Orthorhombic CaLaNi from first principles

The starting structure is a calculated one from the Alexandria database (agm005588471).

The DFT code relaxed the cell in r2SCAN, with the DFT code's soft PAW datasets, plane waves to 500 eV, Gaussian smearing of 0.1 eV. A copy was also relaxed with the hybrid HSE06, PBEsol and the machine-learned potential SevenNet-l3i5.

Computing times, on virtual CPUs of a shared AMD EPYC server
Method | k-points | One run
r2SCAN | 9×9×9 | 2.3 min on 1 CPU
PBEsol | 9×9×9 | 79 s on 1 CPU
r2SCAN+rVV10 | 9×9×9 | 2.2 min on 1 CPU
HSE06 | 7×7×7 | 2 min on 8 CPUs
SevenNet-l3i5 | n/a | under 1 s on 1 CPU
One run is the wall time to compute the 6-atom cell from scratch, at fixed geometry with those k-points, plus any analysis of its bands, orbitals and charges, which differs between methods.

The properties listed below are for a state with no moment on Ni. HSE06 tends to make a metal's bands too wide and its moments too large, so a GGA is often nearer to measurement. The density of states is a broadened average over interpolated bands, and can be 20% or more from the value at the Fermi level itself.

Property | r2SCAN | HSE06 | PBEsol | SevenNet-l3i5
Formation energy (eV/atom) | −0.176 | −0.209 | −0.189 | −0.257
Volume per atom (Å³) | 29.49 | 29.83 | 27.96 | 29.06
Bulk modulus (GPa) | n/a | n/a | 34 | 35
Density of states at E_F (states/eV per atom) | 0.83 | 0.65 | 0.88 | n/a
Shear modulus (GPa) | n/a | n/a | 12 | 9
Debye temperature from elasticity (K) | n/a | n/a | 176 | 158
Highest phonon at Γ (cm⁻¹) | 163 | 161 | 166 | 146

It has no band gap in r2SCAN. It has none in HSE06 either.

At 0 K, r2SCAN finds no imaginary vibration at the zone centre.

The crystal is orthorhombic (Cmcm). Its primitive cell in POSCAR format:
CaLaNi
1.0
3.9049 0 0
0 0 4.1014
1.9524 -11.0493 0
Ca Ni La
2 2 2
Direct
0.1891 0.75 0.6217
0.8109 0.25 0.3783
0.0376 0.75 0.9248
0.9624 0.25 0.0752
0.4318 0.75 0.1364
0.5682 0.25 0.8636